Relaxed structures: TiTa

In TiTa, every Ti atom was replaced by Sc, V, Zr or Hf. Each began in the structure of TiTa, and the atoms and the lattice relaxed within its symmetry.

TiTa (P-3m1), unstable to distortion according to a learned potential, relaxed in r2SCAN (our DFT code):
{"group": "P-3m1", "cell": {"a": 2.905, "c": 9.774}, "sites": [["Ta", "2d", "1/3", "2/3", 0.6304], ["Ti", "2d", "1/3", "2/3", 0.1182]]}

TiTa (P-3m1), unstable to distortion according to a learned potential, relaxed in PBE+D3(BJ)-ATM+SOC (our DFT code):
{"group": "P-3m1", "cell": {"a": 2.887, "c": 9.674}, "sites": [["Ta", "2d", "1/3", "2/3", 0.631], ["Ti", "2d", "1/3", "2/3", 0.1176]]}

TiTa (P-3m1), unstable to distortion according to a learned potential, relaxed in rSCAN (VASP):
{"group": "P-3m1", "cell": {"a": 2.902, "c": 9.773}, "sites": [["Ta", "2d", "1/3", "2/3", 0.6307], ["Ti", "2d", "1/3", "2/3", 0.1176]]}

TiTa (P-3m1), unstable to distortion according to a learned potential, relaxed in PBE (SIESTA):
{"group": "P-3m1", "cell": {"a": 2.915, "c": 9.82}, "sites": [["Ta", "2d", "1/3", "2/3", 0.6304], ["Ti", "2d", "1/3", "2/3", 0.1183]]}

ScTa (P-3m1), unstable to distortion according to a learned potential, relaxed in r2SCAN (our DFT code):
{"group": "P-3m1", "cell": {"a": 3.054, "c": 10.207}, "sites": [["Sc", "2d", "1/3", "2/3", 0.1395], ["Ta", "2d", "1/3", "2/3", 0.6211]]}

ScTa (P-3m1), unstable to distortion according to a learned potential, relaxed in PBEsol (VASP):
{"group": "P-3m1", "cell": {"a": 3.017, "c": 10.12}, "sites": [["Sc", "2d", "1/3", "2/3", 0.1386], ["Ta", "2d", "1/3", "2/3", 0.6208]]}

ScTa (P-3m1), unstable to distortion according to a learned potential, relaxed in PBE+D3(BJ)-ATM+SOC (our DFT code):
{"group": "P-3m1", "cell": {"a": 3.025, "c": 10.094}, "sites": [["Sc", "2d", "1/3", "2/3", 0.1372], ["Ta", "2d", "1/3", "2/3", 0.6213]]}

ScTa (P-3m1), unstable to distortion according to a learned potential, relaxed in rSCAN (VASP):
{"group": "P-3m1", "cell": {"a": 3.054, "c": 10.205}, "sites": [["Sc", "2d", "1/3", "2/3", 0.1395], ["Ta", "2d", "1/3", "2/3", 0.6212]]}

ScTa (P-3m1), unstable to distortion according to a learned potential, relaxed in PBE (SIESTA):
{"group": "P-3m1", "cell": {"a": 3.054, "c": 10.218}, "sites": [["Sc", "2d", "1/3", "2/3", 0.1388], ["Ta", "2d", "1/3", "2/3", 0.6208]]}

VTa (P-3m1), unstable to distortion according to a learned potential, relaxed in r2SCAN (our DFT code):
{"group": "P-3m1", "cell": {"a": 2.912, "c": 8.812}, "sites": [["Ta", "2d", "1/3", "2/3", 0.6442], ["V", "2d", "1/3", "2/3", 0.1006]]}

VTa (P-3m1), unstable to distortion according to a learned potential, relaxed in PBEsol (VASP):
{"group": "P-3m1", "cell": {"a": 2.888, "c": 8.774}, "sites": [["Ta", "2d", "1/3", "2/3", 0.6439], ["V", "2d", "1/3", "2/3", 0.1015]]}

VTa (P-3m1), unstable to distortion according to a learned potential, relaxed in PBE+D3(BJ)-ATM+SOC (our DFT code):
{"group": "P-3m1", "cell": {"a": 2.895, "c": 8.775}, "sites": [["Ta", "2d", "1/3", "2/3", 0.6438], ["V", "2d", "1/3", "2/3", 0.1018]]}

VTa (P-3m1), unstable to distortion according to a learned potential, relaxed in rSCAN (VASP):
{"group": "P-3m1", "cell": {"a": 2.913, "c": 8.805}, "sites": [["Ta", "2d", "1/3", "2/3", 0.6445], ["V", "2d", "1/3", "2/3", 0.1006]]}

VTa (P-3m1), unstable to distortion according to a learned potential, relaxed in PBE (SIESTA):
{"group": "P-3m1", "cell": {"a": 2.915, "c": 8.953}, "sites": [["Ta", "2d", "1/3", "2/3", 0.6425], ["V", "2d", "1/3", "2/3", 0.1028]]}

ZrTa (P-3m1), unstable to distortion according to a learned potential, relaxed in r2SCAN (our DFT code):
{"group": "P-3m1", "cell": {"a": 3.0, "c": 10.536}, "sites": [["Ta", "2d", "1/3", "2/3", 0.6184], ["Zr", "2d", "1/3", "2/3", 0.1333]]}

ZrTa (P-3m1), unstable to distortion according to a learned potential, relaxed in PBEsol (VASP):
{"group": "P-3m1", "cell": {"a": 2.94, "c": 10.612}, "sites": [["Ta", "2d", "1/3", "2/3", 0.6184], ["Zr", "2d", "1/3", "2/3", 0.1331]]}

ZrTa (P-3m1), unstable to distortion according to a learned potential, relaxed in PBE+D3(BJ)-ATM+SOC (our DFT code):
{"group": "P-3m1", "cell": {"a": 2.967, "c": 10.498}, "sites": [["Ta", "2d", "1/3", "2/3", 0.6187], ["Zr", "2d", "1/3", "2/3", 0.1326]]}

ZrTa (P-3m1), unstable to distortion according to a learned potential, relaxed in rSCAN (VASP):
{"group": "P-3m1", "cell": {"a": 2.99, "c": 10.582}, "sites": [["Ta", "2d", "1/3", "2/3", 0.6185], ["Zr", "2d", "1/3", "2/3", 0.1331]]}

ZrTa (P-3m1), unstable to distortion according to a learned potential, relaxed in PBE (SIESTA):
{"group": "P-3m1", "cell": {"a": 3.006, "c": 10.556}, "sites": [["Ta", "2d", "1/3", "2/3", 0.6183], ["Zr", "2d", "1/3", "2/3", 0.1335]]}

HfTa (P-3m1), unstable to distortion according to a learned potential, relaxed in r2SCAN (our DFT code):
{"group": "P-3m1", "cell": {"a": 3.027, "c": 10.166}, "sites": [["Hf", "2d", "1/3", "2/3", 0.1294], ["Ta", "2d", "1/3", "2/3", 0.622]]}

HfTa (P-3m1), unstable to distortion according to a learned potential, relaxed in PBEsol (VASP):
{"group": "P-3m1", "cell": {"a": 2.993, "c": 10.109}, "sites": [["Hf", "2d", "1/3", "2/3", 0.1294], ["Ta", "2d", "1/3", "2/3", 0.622]]}

HfTa (P-3m1), unstable to distortion according to a learned potential, relaxed in PBE+D3(BJ)-ATM+SOC (our DFT code):
{"group": "P-3m1", "cell": {"a": 3.012, "c": 10.107}, "sites": [["Hf", "2d", "1/3", "2/3", 0.1299], ["Ta", "2d", "1/3", "2/3", 0.6216]]}

HfTa (P-3m1), unstable to distortion according to a learned potential, relaxed in rSCAN (VASP):
{"group": "P-3m1", "cell": {"a": 3.024, "c": 10.158}, "sites": [["Hf", "2d", "1/3", "2/3", 0.1288], ["Ta", "2d", "1/3", "2/3", 0.6224]]}

HfTa (P-3m1), unstable to distortion according to a learned potential, relaxed in PBE (SIESTA):
{"group": "P-3m1", "cell": {"a": 3.041, "c": 10.198}, "sites": [["Hf", "2d", "1/3", "2/3", 0.1305], ["Ta", "2d", "1/3", "2/3", 0.6213]]}

ScTa (P-3m1), held on the lattice of TiTa, relaxed in r2SCAN (our DFT code):
{"group": "P-3m1", "cell": {"a": 2.905, "c": 9.775}, "sites": [["Sc", "2d", "1/3", "2/3", 0.133], ["Ta", "2d", "1/3", "2/3", 0.6235]]}

ScTa (P-3m1), held on the lattice of TiTa, relaxed in PBEsol (VASP):
{"group": "P-3m1", "cell": {"a": 2.877, "c": 9.703}, "sites": [["Sc", "2d", "1/3", "2/3", 0.1314], ["Ta", "2d", "1/3", "2/3", 0.6237]]}

ScTa (P-3m1), held on the lattice of TiTa, relaxed in PBE+D3(BJ)-ATM+SOC (our DFT code):
{"group": "P-3m1", "cell": {"a": 2.887, "c": 9.675}, "sites": [["Sc", "2d", "1/3", "2/3", 0.1309], ["Ta", "2d", "1/3", "2/3", 0.624]]}

ScTa (P-3m1), held on the lattice of TiTa, relaxed in rSCAN (VASP):
{"group": "P-3m1", "cell": {"a": 2.902, "c": 9.774}, "sites": [["Sc", "2d", "1/3", "2/3", 0.133], ["Ta", "2d", "1/3", "2/3", 0.6235]]}

ScTa (P-3m1), held on the lattice of TiTa, relaxed in PBE (SIESTA):
{"group": "P-3m1", "cell": {"a": 2.915, "c": 9.819}, "sites": [["Sc", "2d", "1/3", "2/3", 0.1318], ["Ta", "2d", "1/3", "2/3", 0.6236]]}
